Ta4CP (C2/m)

Ta4CP was modelled from Ta4CN (C2/m) by replacing N by P.

Method
r2SCAN: meta-GGA DFT, gave the structure
HSE06: hybrid DFT, relaxed for itself
PBEsol: plane-wave DFT, relaxed for itself
SevenNet-0: machine-learned potential, relaxed for itself

Computing times, on virtual CPUs of a shared Intel Xeon server
Method | k-points | One run
r2SCAN | 13×13×13 | 2.5 min on 4 CPUs
PBEsol | 13×13×13 | 2.1 min on 2 CPUs
r2SCAN (second run) | 13×13×13 | 1.9 min on 4 CPUs
HISS | 11×11×11 | 4.7 min on 12 CPUs
HSE06 | 11×11×11 | 4.9 min on 12 CPUs
SevenNet-0 | n/a | under 1 s on 1 CPU
One run is the wall time to compute the 6-atom cell from scratch, at fixed geometry with those k-points, plus any analysis of its bands, orbitals and charges, which differs between methods.

The formation energy's elemental references include diamond-cubic C and orthorhombic P. HSE06 tends to make a metal's bands too wide and its moments too large, so a GGA is often nearer to measurement. The density of states is a broadened average over interpolated bands, and can be 20% or more from the value at the Fermi level itself.

Structure
The crystal is monoclinic, C2/m (No. 12), with a = 11.463 Å, b = 3.247 Å, c = 5.720 Å, β = 119.1°. Its sites are C 2a (0, 0, 0); P 2d (0, 1/2, 1/2); Ta 4i (0.1377, 0, 0.821), 4i (0.6275, 0, 0.274).

Properties
Property | Method and value
Formation energy (eV/atom) | r2SCAN gives −0.474, HSE06 gives −0.529, PBEsol gives −0.440, SevenNet-0 gives −0.478
Volume per atom (Å³) | r2SCAN gives 15.50, HSE06 gives 15.42, PBEsol gives 15.27, SevenNet-0 gives 16.33
Bulk modulus (GPa) | PBEsol gives 222, SevenNet-0 gives 148
Density of states at E_F (states/eV per atom) | r2SCAN gives 0.39, HSE06 gives 0.33, PBEsol gives 0.41
Shear modulus (GPa) | PBEsol gives 109, SevenNet-0 gives 47
Debye temperature from elasticity (K) | PBEsol gives 376, SevenNet-0 gives 250
Highest phonon at Γ (cm⁻¹) | r2SCAN gives 591, PBEsol gives 608, SevenNet-0 gives 575

It has no band gap in r2SCAN, and the states at the Fermi level are mainly Ta d. It has none in HISS or HSE06 either.

Stability
At 0 K, r2SCAN finds no imaginary vibration at the zone centre.